Na2LiSn (P63/mmc)

The starting structure is that of Na2CdSn (P6_3/mmc), with Cd replaced by Li.

How was it computed?
The geometry is from PBE (VASP, 520 eV cutoff) under symmetry constraints. Values from the machine-learned potential PET-OMat-S follow a separate relaxation.

Computing times, on virtual CPUs of a shared server
Method | k-points | One run
PBE (VASP) | 9×9×4 | 3.8 min on 1 CPU
PET-OMat-S | n/a | under 1 s on 1 CPU
One run is the wall time to compute the 8-atom cell from scratch, at fixed geometry with those k-points, plus any analysis of its bands, orbitals and charges, which differs between methods.

The density of states is a broadened average over interpolated bands, and can be 20% or more from the value at the Fermi level itself.

What does the calculation predict?
Property | Method and value
Formation energy (eV/atom) | PBE gives −0.174, PET-OMat-S gives −0.191
Volume per atom (Å³) | PBE gives 27.53, PET-OMat-S gives 27.32
Bulk modulus (GPa) | PBE gives 18, PET-OMat-S gives 20
Density of states at E_F (states/eV per atom) | PBE gives 0.74
Shear modulus (GPa) | PBE gives 7, PET-OMat-S gives 8
Highest phonon at Γ (cm⁻¹) | PBE gives 286, PET-OMat-S gives 274

It has no band gap in PBE, and the states at the Fermi level are mainly Sn p. Local-orbital LDA in the program SIESTA disagrees on the volume per atom, giving 25.06 Å³. Local-orbital PBE in the program CP2K has no result, as its relaxation didn't settle in 14 steps.

What is known of its stability?
At 0 K, PBE finds no imaginary vibration at the zone centre.

Where are the atoms?
The crystal is hexagonal (P63/mmc). Its primitive cell in JSON:
{"lattice_angstrom": [[5.0057, 0.0, 0.0], [-2.5028, 4.335, 0.0], [0.0, 0.0, 10.1479]], "species": ["Li", "Li", "Na", "Na", "Na", "Na", "Sn", "Sn"], "fractional": [[0.0, 0.0, 0.75], [0.0, 0.0, 0.25], [0.6667, 0.3333, 0.5827], [0.3333, 0.6667, 0.0827], [0.6667, 0.3333, 0.9173], [0.3333, 0.6667, 0.4173], [0.3333, 0.6667, 0.75], [0.6667, 0.3333, 0.25]]}